Relaxed structures: La2MoO6

In La2MoO6, one Mo atom in 4 was replaced by Ni or Ge. All runs used one cell of 36 atoms, in which the atoms and the lattice relaxed.

La2MoO6 (I41/acd), relaxed in r2SCAN0:
{"group": "I4_1/acd", "origin": 2, "cell": {"a": 5.782, "c": 31.988}, "sites": [["La", "16d", 0, 0.25, 0.0385], ["Mo", "8a", 0, 0.25, 0.375], ["O", "16e", 0.2439, 0, 0.75], ["O", "32g", 0.1654, 0.0828, 0.34]]}

Ni substituting for Mo in La2MoO6 (I41/acd), 1 in 4, relaxed in r2SCAN:
{"group": "I-4", "cell": {"a": 5.822, "c": 31.603}, "sites": [["La", "4e", 0, 0, 0.1623], ["La", "4e", 0, 0, 0.3377], ["La", "4f", 0, 0.5, 0.084], ["La", "4f", 0, 0.5, 0.5839], ["Mo", "2b", 0, 0, 0.5], ["Mo", "2c", 0, 0.5, 0.25], ["Mo", "2d", 0, 0.5, 0.75], ["Ni", "2a", 0, 0, 0], ["O", "8g", 0.1561, 0.8431, 0.0346], ["O", "8g", 0.1646, 0.1661, 0.5358], ["O", "8g", 0.166, 0.6678, 0.2142], ["O", "8g", 0.1663, 0.3318, 0.7144], ["O", "8g", 0.2432, 0.7507, 0.6226], ["O", "8g", 0.2435, 0.2504, 0.1244]]}

Ni substituting for Mo in La2MoO6 (I41/acd), 1 in 4, relaxed in PBEsol:
{"group": "I-4", "cell": {"a": 5.763, "c": 31.406}, "sites": [["La", "4e", 0, 0, 0.1624], ["La", "4e", 0, 0, 0.3375], ["La", "4f", 0, 0.5, 0.0838], ["La", "4f", 0, 0.5, 0.5837], ["Mo", "2b", 0, 0, 0.5], ["Mo", "2c", 0, 0.5, 0.25], ["Mo", "2d", 0, 0.5, 0.75], ["Ni", "2a", 0, 0, 0], ["O", "8g", 0.1581, 0.8411, 0.0352], ["O", "8g", 0.1665, 0.1677, 0.5361], ["O", "8g", 0.168, 0.6696, 0.2139], ["O", "8g", 0.1684, 0.3301, 0.7141], ["O", "8g", 0.2441, 0.7508, 0.6227], ["O", "8g", 0.2446, 0.2503, 0.1243]]}

Ni substituting for Mo in La2MoO6 (I41/acd), 1 in 4, relaxed in r2SCAN+rVV10:
{"group": "I-4", "cell": {"a": 5.794, "c": 31.5}, "sites": [["La", "4e", 0, 0, 0.1625], ["La", "4e", 0, 0, 0.3375], ["La", "4f", 0, 0.5, 0.0838], ["La", "4f", 0, 0.5, 0.5837], ["Mo", "2b", 0, 0, 0.5], ["Mo", "2c", 0, 0.5, 0.25], ["Mo", "2d", 0, 0.5, 0.75], ["Ni", "2a", 0, 0, 0], ["O", "8g", 0.1569, 0.8424, 0.0347], ["O", "8g", 0.1656, 0.1668, 0.5359], ["O", "8g", 0.167, 0.6687, 0.2141], ["O", "8g", 0.1674, 0.3309, 0.7143], ["O", "8g", 0.2436, 0.7508, 0.6226], ["O", "8g", 0.2439, 0.2502, 0.1244]]}

Ni substituting for Mo in La2MoO6 (I41/acd), 1 in 4, relaxed in r2SCAN0:
{"group": "I-4", "cell": {"a": 5.807, "c": 31.507}, "sites": [["La", "4e", 0, 0, 0.1623], ["La", "4e", 0, 0, 0.3377], ["La", "4f", 0, 0.5, 0.0847], ["La", "4f", 0, 0.5, 0.5846], ["Mo", "2b", 0, 0, 0.5], ["Mo", "2c", 0, 0.5, 0.25], ["Mo", "2d", 0, 0.5, 0.75], ["Ni", "2a", 0, 0, 0], ["O", "8g", 0.1542, 0.8449, 0.0334], ["O", "8g", 0.1629, 0.1646, 0.5357], ["O", "8g", 0.1646, 0.6666, 0.2145], ["O", "8g", 0.1648, 0.3329, 0.7146], ["O", "8g", 0.2434, 0.2502, 0.1245], ["O", "8g", 0.2435, 0.7505, 0.6226]]}

Ni substituting for Mo in La2MoO6 (I41/acd), 1 in 4, relaxed in HSE06:
{"group": "I-4", "cell": {"a": 5.826, "c": 31.584}, "sites": [["La", "4e", 0, 0, 0.1621], ["La", "4e", 0, 0, 0.3379], ["La", "4f", 0, 0.5, 0.0849], ["La", "4f", 0, 0.5, 0.5847], ["Mo", "2b", 0, 0, 0.5], ["Mo", "2c", 0, 0.5, 0.25], ["Mo", "2d", 0, 0.5, 0.75], ["Ni", "2a", 0, 0, 0], ["O", "8g", 0.1543, 0.8446, 0.0338], ["O", "8g", 0.1625, 0.1646, 0.5357], ["O", "8g", 0.164, 0.6665, 0.2144], ["O", "8g", 0.1642, 0.333, 0.7146], ["O", "8g", 0.2434, 0.2502, 0.1245], ["O", "8g", 0.2435, 0.7505, 0.6227]]}

Ge substituting for Mo in La2MoO6 (I41/acd), 1 in 4, spin-polarized, relaxed in r2SCAN:
{"group": "I-4", "cell": {"a": 5.793, "c": 32.029}, "sites": [["Ge", "2a", 0, 0, 0], ["La", "4e", 0, 0, 0.163], ["La", "4e", 0, 0, 0.3366], ["La", "4f", 0, 0.5, 0.0851], ["La", "4f", 0, 0.5, 0.5851], ["Mo", "2b", 0, 0, 0.5], ["Mo", "2c", 0, 0.5, 0.25], ["Mo", "2d", 0, 0.5, 0.75], ["O", "8g", 0.1596, 0.8391, 0.0369], ["O", "8g", 0.1667, 0.6689, 0.2147], ["O", "8g", 0.1671, 0.3317, 0.7146], ["O", "8g", 0.1686, 0.1704, 0.5344], ["O", "8g", 0.2432, 0.7504, 0.625], ["O", "8g", 0.2445, 0.2508, 0.1243]]}

Ge substituting for Mo in La2MoO6 (I41/acd), 1 in 4, spin-polarized, relaxed in PBEsol:
{"group": "I-4", "cell": {"a": 5.727, "c": 31.736}, "sites": [["Ge", "2a", 0, 0, 0], ["La", "4e", 0, 0, 0.1628], ["La", "4e", 0, 0, 0.3369], ["La", "4f", 0, 0.5, 0.0833], ["La", "4f", 0, 0.5, 0.5834], ["Mo", "2b", 0, 0, 0.5], ["Mo", "2c", 0, 0.5, 0.25], ["Mo", "2d", 0, 0.5, 0.75], ["O", "8g", 0.1665, 0.8323, 0.0366], ["O", "8g", 0.1689, 0.6709, 0.2143], ["O", "8g", 0.1693, 0.3297, 0.7143], ["O", "8g", 0.1697, 0.1712, 0.5352], ["O", "8g", 0.2437, 0.7505, 0.6246], ["O", "8g", 0.245, 0.2506, 0.1239]]}

Ge substituting for Mo in La2MoO6 (I41/acd), 1 in 4, spin-polarized, relaxed in r2SCAN+rVV10:
{"group": "I-4", "cell": {"a": 5.764, "c": 31.901}, "sites": [["Ge", "2a", 0, 0, 0], ["La", "4e", 0, 0, 0.1631], ["La", "4e", 0, 0, 0.3366], ["La", "4f", 0, 0.5, 0.0846], ["La", "4f", 0, 0.5, 0.5846], ["Mo", "2b", 0, 0, 0.5], ["Mo", "2c", 0, 0.5, 0.25], ["Mo", "2d", 0, 0.5, 0.75], ["O", "8g", 0.1618, 0.837, 0.0367], ["O", "8g", 0.1678, 0.6698, 0.2146], ["O", "8g", 0.1681, 0.3308, 0.7145], ["O", "8g", 0.1694, 0.1712, 0.5345], ["O", "8g", 0.2437, 0.7503, 0.6249], ["O", "8g", 0.2448, 0.2508, 0.1242]]}

Ge substituting for Mo in La2MoO6 (I41/acd), 1 in 4, spin-polarized, relaxed in r2SCAN0:
{"group": "I-4", "cell": {"a": 5.778, "c": 32.109}, "sites": [["Ge", "2a", 0, 0, 0], ["La", "4e", 0, 0, 0.1635], ["La", "4e", 0, 0, 0.336], ["La", "4f", 0, 0.5, 0.0871], ["La", "4f", 0, 0.5, 0.5871], ["Mo", "2b", 0, 0, 0.5], ["Mo", "2c", 0, 0.5, 0.25], ["Mo", "2d", 0, 0.5, 0.75], ["O", "8g", 0.1498, 0.849, 0.0384], ["O", "8g", 0.1653, 0.6676, 0.2152], ["O", "8g", 0.1659, 0.3332, 0.7151], ["O", "8g", 0.1679, 0.1698, 0.5337], ["O", "8g", 0.2434, 0.7506, 0.6256], ["O", "8g", 0.245, 0.251, 0.1252]]}

Ge substituting for Mo in La2MoO6 (I41/acd), 1 in 4, spin-polarized, relaxed in HSE06:
{"group": "I-4", "cell": {"a": 5.796, "c": 32.193}, "sites": [["Ge", "2a", 0, 0, 0], ["La", "4e", 0, 0, 0.1633], ["La", "4e", 0, 0, 0.3362], ["La", "4f", 0, 0.5, 0.0873], ["La", "4f", 0, 0.5, 0.5873], ["Mo", "2b", 0, 0, 0.5], ["Mo", "2c", 0, 0.5, 0.25], ["Mo", "2d", 0, 0.5, 0.75], ["O", "8g", 0.1501, 0.8485, 0.0386], ["O", "8g", 0.1646, 0.6676, 0.2151], ["O", "8g", 0.1652, 0.3331, 0.7151], ["O", "8g", 0.1676, 0.1698, 0.5338], ["O", "8g", 0.2433, 0.7506, 0.6257], ["O", "8g", 0.245, 0.2509, 0.1252]]}
